Relaxed structures: Si3Ge

One point defect at a time was put into Si3Ge: Si vacancy (next to 4 Si); Cu interstitial. The perfect cell has 32 atoms. Its lattice was held, and the atoms relaxed.

Si3Ge (P-4m2), relaxed in RPBE (VASP):
{"group": "P-4m2", "cell": {"a": 3.942, "c": 5.571}, "sites": [["Ge", "1d", 0, 0, 0.5], ["Si", "1b", 0.5, 0.5, 0], ["Si", "2g", 0, 0.5, 0.7569]]}

A neutral Cu interstitial in Si3Ge (P-4m2), 32-atom cell, relaxed in r2SCAN (VASP):
{"group": "I-42m", "cell": {"a": 10.985, "c": 10.972}, "sites": [["Cu", "2a", 0, 0, 0], ["Ge", "8f", 0, 0.2531, 0], ["Ge", "8g", 0, 0.2495, 0.5], ["Si", "4d", 0, 0.5, 0.25], ["Si", "4e", 0, 0, 0.2504], ["Si", "8i", 0.1245, 0.1245, 0.3725], ["Si", "8i", 0.1276, 0.1276, 0.8701], ["Si", "8i", 0.2476, 0.2476, 0.2482], ["Si", "16j", 0.1239, 0.3745, 0.6281]]}

A neutral Cu interstitial in Si3Ge (P-4m2), 32-atom cell, relaxed in PBE (GPAW):
{"group": "I-42m", "cell": {"a": 11.086, "c": 11.073}, "sites": [["Cu", "2a", 0, 0, 0], ["Ge", "8f", 0, 0.2532, 0], ["Ge", "8g", 0, 0.2494, 0.5], ["Si", "4d", 0, 0.5, 0.25], ["Si", "4e", 0, 0, 0.2503], ["Si", "8i", 0.1244, 0.1244, 0.3719], ["Si", "8i", 0.1276, 0.1276, 0.8695], ["Si", "8i", 0.2475, 0.2475, 0.2482], ["Si", "16j", 0.1238, 0.3744, 0.6287]]}

A neutral Cu interstitial in Si3Ge (P-4m2), 32-atom cell, relaxed in RPBE (VASP):
{"group": "I-42m", "cell": {"a": 11.15, "c": 11.141}, "sites": [["Cu", "2a", 0, 0, 0], ["Ge", "8f", 0, 0.2533, 0], ["Ge", "8g", 0, 0.2494, 0.5], ["Si", "4d", 0, 0.5, 0.25], ["Si", "4e", 0, 0, 0.2503], ["Si", "8i", 0.1245, 0.1245, 0.3715], ["Si", "8i", 0.1274, 0.1274, 0.8693], ["Si", "8i", 0.2476, 0.2476, 0.2483], ["Si", "16j", 0.1238, 0.3744, 0.6291]]}
